La2Y4Li5Au (I4/mmm)

La2Y4Li5Au was built from LaY2Ag3 (P4/mmm) by replacing 83.3% of the Ag by Li in an ordered pattern, then replacing Ag by Au.

VASP relaxed the cell in r2SCAN, with PBE PAW potentials (Li_sv, Y_sv, La, Au), a 520 eV cutoff, Gaussian smearing of 0.1 eV. A copy was also relaxed with PBEsol (VASP) and the machine-learned potential SevenNet-l3i5.

Computing times, on virtual CPUs of a shared Intel Xeon server
Method | k-points | One run
r2SCAN (VASP) | 6×6×6 | not given
r2SCAN (GPAW) | 6×6×6 | 3.1 h on 8 CPUs
PBEsol (VASP) | 6×6×6 | not given
MVS (VASP) | 6×6×6 | not given
SevenNet-l3i5 | n/a | under 1 s on 1 CPU
One run is the wall time to compute the 12-atom cell from scratch, at fixed geometry with those k-points, plus any analysis of its bands, orbitals and charges, which differs between methods.

The density of states is a broadened average over interpolated bands, and can be 20% or more from the value at the Fermi level itself.

Property | Method and value
Formation energy (eV/atom) | r2SCAN gives −0.079, PBEsol gives −0.040, SevenNet-l3i5 gives −0.016
Volume per atom (Å³) | r2SCAN gives 26.18, PBEsol gives 24.92, SevenNet-l3i5 gives 26.33
Bulk modulus (GPa) | SevenNet-l3i5 gives 34
Density of states within 0.4 eV of E_F (states/eV per atom) | r2SCAN gives 0.96, PBEsol gives 1.10

It has no band gap in r2SCAN, and the states at the Fermi level are mainly Y d and La d.

At 0 K, SevenNet-l3i5 finds it unstable, with imaginary vibration at the zone centre (down to 32i cm⁻¹).

Tetragonal, I4/mmm (No. 139), with a = 5.168 Å, c = 23.524 Å
Y 8g (0, 1/2, 0.0746)
Au 2b (0, 0, 1/2)
Li 2a (0, 0, 0), 4e (0, 0, 0.3406), 4e (0, 0, 0.1582)
La 4d (0, 1/2, 1/4)